Relaxed structures: VHfCN

Biaxial strain was applied to VHfCN in the (001) plane. Positive strain is tensile. Indices refer to the conventional cell of the ordered crystal (P4/mmm). The atoms and the rest of the lattice relaxed, so that the only stress is the imposed one.

VHfCN (P4/mmm), -2% biaxial strain in the (001) plane, spin-polarized, relaxed in PBE (VASP):
{"group": "P4/mmm", "cell": {"a": 3.094, "c": 4.346}, "sites": [["C", "1b", 0, 0, 0.5], ["Hf", "1d", 0.5, 0.5, 0.5], ["N", "1c", 0.5, 0.5, 0], ["V", "1a", 0, 0, 0]]}

VHfCN (P4/mmm), -1% biaxial strain in the (001) plane, spin-polarized, relaxed in PBE (VASP):
{"group": "P4/mmm", "cell": {"a": 3.125, "c": 4.331}, "sites": [["C", "1b", 0, 0, 0.5], ["Hf", "1d", 0.5, 0.5, 0.5], ["N", "1c", 0.5, 0.5, 0], ["V", "1a", 0, 0, 0]]}

VHfCN (P4/mmm), +1% biaxial strain in the (001) plane, spin-polarized, relaxed in PBE (VASP):
{"group": "P4/mmm", "cell": {"a": 3.188, "c": 4.304}, "sites": [["C", "1b", 0, 0, 0.5], ["Hf", "1d", 0.5, 0.5, 0.5], ["N", "1c", 0.5, 0.5, 0], ["V", "1a", 0, 0, 0]]}

VHfCN (P4/mmm), +2% biaxial strain in the (001) plane, spin-polarized, relaxed in PBE (VASP):
{"group": "P4/mmm", "cell": {"a": 3.22, "c": 4.29}, "sites": [["C", "1b", 0, 0, 0.5], ["Hf", "1d", 0.5, 0.5, 0.5], ["N", "1c", 0.5, 0.5, 0], ["V", "1a", 0, 0, 0]]}

VHfCN (P4/mmm), +2% biaxial strain in the (001) plane, other dimensions held, spin-polarized, relaxed in PBE (VASP):
{"group": "P4/mmm", "cell": {"a": 3.22, "c": 4.318}, "sites": [["C", "1b", 0, 0, 0.5], ["Hf", "1d", 0.5, 0.5, 0.5], ["N", "1c", 0.5, 0.5, 0], ["V", "1a", 0, 0, 0]]}
